Crystal record: Cr2AlNbS6 (R3)

Cr2AlNbS6 was modelled from Cr2AlNbTe6 (R3; itself made from CrSiTe3 by substitution) by replacing Te by S.

Structure relaxed by PBEsol in the program GPAW. Also run on that structure: LAK (VASP). Relaxed separately: the machine-learned potential PET-OMat-S.

Computing times, on virtual CPUs of a shared server
Method | k-points | One run
PBEsol (GPAW) | 6×6×6 | 3.7 min on 8 CPUs
LAK (VASP) | 6×6×6 | not given
HSE06 (VASP) | 3×3×3 | not given
PET-OMat-S | n/a | under 1 s on 1 CPU
One run is the wall time to compute the 10-atom cell from scratch, at fixed geometry with those k-points, plus any analysis of its bands, orbitals and charges, which differs between methods.

The formation energy's elemental references include the S8 molecule. Bulk Cr2AlNbS6 was computed with parallel spins. At its relaxed geometry under PBEsol, one antiparallel start ends about 40 meV per magnetic atom higher, and no other order was tried.

The crystal is trigonal (R3). Its primitive cell in JSON:
{"lattice_angstrom": [[3.0045, 1.7347, 5.4428], [-3.0045, 1.7347, 5.4428], [0.0, -3.4693, 5.4428]], "species": ["Al", "Cr", "Cr", "Nb", "S", "S", "S", "S", "S", "S"], "fractional": [[0.0248, 0.0248, 0.0248], [0.6847, 0.6847, 0.6847], [0.3481, 0.3481, 0.3481], [0.8464, 0.8464, 0.8464], [0.7502, 0.1031, 0.4321], [0.4321, 0.7502, 0.1031], [0.1031, 0.4321, 0.7502], [0.937, 0.6019, 0.2718], [0.6019, 0.2718, 0.937], [0.2718, 0.937, 0.6019]]}

Formation energy (eV/atom): PET-OMat-S gives −0.829
Spin moment per atom (μB): PBEsol gives 0.40, LAK gives 0.40
Volume per atom (Å³): PBEsol gives 17.02, PET-OMat-S gives 17.95
Bulk modulus (GPa): PET-OMat-S gives 73

It has no band gap in PBEsol, and the states at the Fermi level are mainly Nb d and Cr d.

At 0 K, PET-OMat-S finds no imaginary vibration in a supercell of 80 atoms.